Hexagonal TiMnPb from first principles

This crystal was derived from Sc2Sn (P63/mmc) by replacing Sn by Pb, then replacing 50% of the Sc by Mn in an ordered pattern, then replacing Sc by Ti.

How was it computed?
Our DFT code relaxed the cell in r2SCAN, with our DFT code's soft PAW datasets, plane waves to 500 eV, Gaussian smearing of 0.1 eV. A copy was also relaxed with the machine-learned potential MACE-MPA-0.

Computing times, on virtual CPUs of a shared AMD EPYC server
Method | k-points | One run
r2SCAN (our DFT code) | 9×9×6 | 67 s on 1 CPU
r2SCAN+rVV10 (our DFT code) | 9×9×6 | 57 s on 1 CPU
MS-PBEl (VASP) | 9×9×6 | not given
MACE-MPA-0 | n/a | under 1 s on 1 CPU
PBEsol+DMFT (w2dynamics) | 10×10×6 | not given
One run is the wall time to compute the 6-atom cell from scratch, at fixed geometry with those k-points, plus any analysis of its bands, orbitals and charges, which differs between methods. DMFT's k-points and times are for primitive cells, which can have fewer atoms, and one run covers its bands and all the iterations of its loop.

r2SCAN tends to overstate a metal's moments. The formation energy's elemental references include antiferromagnetic fcc Mn. Bulk TiMnPb was computed with parallel spins. At its relaxed geometry under PBEsol, one antiparallel start ends about 30 meV per magnetic atom higher, and no other order was tried. That test may not hold for r2SCAN, which finds much larger moments.

Where are the atoms?
The crystal is hexagonal, P63/mmc (No. 194), with a = 4.706 Å, c = 5.906 Å. Its sites are Ti 2a (0, 0, 0); Mn 2c (1/3, 2/3, 1/4); Pb 2d (2/3, 1/3, 1/4).

What does the calculation predict?
Property | Method and value
Formation energy (eV/atom) | MACE-MPA-0 gives 0.130
Volume per atom (Å³) | MACE-MPA-0 gives 18.40
Bulk modulus (GPa) | MACE-MPA-0 gives 86

The hybrid HSE06 in our DFT code has no result, as its electronic state failed the program's own checks. The hybrid HISS in our DFT code has no result, as its electronic state failed the program's own checks. Dynamical mean-field theory (PBEsol+DMFT in w2dynamics; U = 6 eV and J = 0.76 eV on Mn d; U = 3.7 eV and J = 0.57 eV on Ti d) describes the paramagnet at 600 K. Such results depend on U and J. The paramagnet is a bad metal, in which d electrons of Mn scatter too strongly to form quasiparticles, so it has no mass enhancement. It has unscreened d moments of up to 3.2 μB.

What is known of its stability?
At 0 K, r2SCAN finds no imaginary vibration at the zone centre, though PBEsol in our DFT code finds it unstable against strain.